Relaxed structures: BaLaPd2As2

One point defect at a time was put into BaLaPd2As2: Pd-on-As antisite; Pd vacancy. The perfect cell has 24 atoms. Its lattice was held, and the atoms relaxed.

A neutral Pd-on-As antisite in BaLaPd2As2 (P-3m1), 24-atom cell, relaxed in r2SCAN:
{"group": "P3m1", "cell": {"a": 8.761, "c": 8.787}, "sites": [["As", "1a", 0, 0, 0.7302], ["As", "3d", 0.1644, 0.3289, 0.2713], ["As", "3d", 0.5001, 0.0002, 0.7287], ["Ba", "1b", "1/3", "2/3", 0.9991], ["Ba", "3d", 0.3342, 0.1671, 0.9996], ["La", "1b", "1/3", "2/3", 0.5004], ["La", "3d", 0.3321, 0.1661, 0.4999], ["Pd", "1a", 0, 0, 0.2665], ["Pd", "1c", "2/3", "1/3", 0.2803], ["Pd", "1c", "2/3", "1/3", 0.7246], ["Pd", "3d", 0.0148, 0.5074, 0.2689], ["Pd", "3d", 0.1666, 0.3332, 0.7311]]}

A neutral Pd-on-As antisite in BaLaPd2As2 (P-3m1), 24-atom cell, relaxed in PBEsol:
{"group": "P3m1", "cell": {"a": 8.665, "c": 8.667}, "sites": [["As", "1a", 0, 0, 0.7286], ["As", "3d", 0.1645, 0.3289, 0.2732], ["As", "3d", 0.5, 0, 0.728], ["Ba", "1b", "1/3", "2/3", 0.9993], ["Ba", "3d", 0.3346, 0.1673, 0.9995], ["La", "1b", "1/3", "2/3", 0.501], ["La", "3d", 0.3331, 0.1666, 0.4997], ["Pd", "1a", 0, 0, 0.2648], ["Pd", "1c", "2/3", "1/3", 0.28], ["Pd", "1c", "2/3", "1/3", 0.7255], ["Pd", "3d", 0.0146, 0.5073, 0.2679], ["Pd", "3d", 0.1665, 0.3331, 0.7318]]}

A neutral Pd vacancy in BaLaPd2As2 (P-3m1), 24-atom cell, relaxed in r2SCAN:
{"group": "P3m1", "cell": {"a": 8.761, "c": 8.787}, "sites": [["As", "1a", 0, 0, 0.7299], ["As", "1c", "2/3", "1/3", 0.2768], ["As", "3d", 0.0044, 0.5022, 0.7264], ["As", "3d", 0.1662, 0.3323, 0.2707], ["Ba", "1b", "1/3", "2/3", 0.9991], ["Ba", "3d", 0.3351, 0.1676, 0], ["La", "1b", "1/3", "2/3", 0.4964], ["La", "3d", 0.3342, 0.1671, 0.5009], ["Pd", "1a", 0, 0, 0.2692], ["Pd", "3d", 0.1665, 0.333, 0.7321], ["Pd", "3d", 0.5003, 0.0007, 0.2686]]}

A neutral Pd vacancy in BaLaPd2As2 (P-3m1), 24-atom cell, relaxed in PBEsol:
{"group": "P3m1", "cell": {"a": 8.665, "c": 8.667}, "sites": [["As", "1a", 0, 0, 0.7282], ["As", "1c", "2/3", "1/3", 0.2778], ["As", "3d", 0.0036, 0.5018, 0.7258], ["As", "3d", 0.1662, 0.3324, 0.2719], ["Ba", "1b", "1/3", "2/3", 0.9991], ["Ba", "3d", 0.3349, 0.1675, 0.0004], ["La", "1b", "1/3", "2/3", 0.4958], ["La", "3d", 0.334, 0.167, 0.5008], ["Pd", "1a", 0, 0, 0.2682], ["Pd", "3d", 0.1666, 0.3332, 0.733], ["Pd", "3d", 0.5004, 0.0007, 0.2675]]}
